Cubic K2TaNbS6 from first principles

K2TaNbS6 was modelled from K2TaNbO6 (Pmm2; itself made from KNbO3 by substitution) by replacing O by S, then relaxing it anew from a structure of space group Fm-3m.

How was it computed?
We optimised the atoms and lattice with plane-wave PBE in VASP, keeping the symmetry. For comparison we relaxed it with the machine-learned potential SevenNet-0.

Computing times, on virtual CPUs of a shared server
Method | k-points | One run
PBE (VASP) | 4×4×4 | 82 s on 1 CPU
revTPSS (VASP) | 4×4×4 | 3.4 min on 1 CPU
SevenNet-0 | n/a | under 1 s on 1 CPU
One run is the wall time to compute the 10-atom cell from scratch, at fixed geometry with those k-points, plus any analysis of its bands, orbitals and charges, which differs between methods.

A machine-learned potential finds that this structure, once disturbed, distorts and gains at least 50 meV per atom. The formation energy's elemental references include the S8 molecule.

What does the calculation predict?
Property | PBE | SevenNet-0
Formation energy (eV/atom) | −0.971 | −0.942
Volume per atom (Å³) | 23.07 | 22.78
Bulk modulus (GPa) | n/a | 67

It has no band gap in PBE.

What is known of its stability?
At 0 K, SevenNet-0 finds it unstable, with imaginary vibration at the zone centre (down to 164i cm⁻¹). In PBE another structure, of space group Pmm2, lies 20 meV/atom lower.

Where are the atoms?
The crystal is cubic (Fm-3m). Its primitive cell in extended XYZ format, in Å:
10
Lattice="0 4.8681 4.8681 4.8681 0 4.8681 4.8681 4.8681 0" pbc="T T T"
S 2.438 4.868 4.868
S 7.298 4.868 4.868
S 4.868 2.438 4.868
S 4.868 7.298 4.868
S 4.868 4.868 2.438
S 4.868 4.868 7.298
K 2.434 2.434 2.434
K 7.302 7.302 7.302
Nb 0 0 0
Ta 4.868 4.868 4.868

Ta has 6 S at 2.43 Å; Nb has 6 S at 2.44 Å.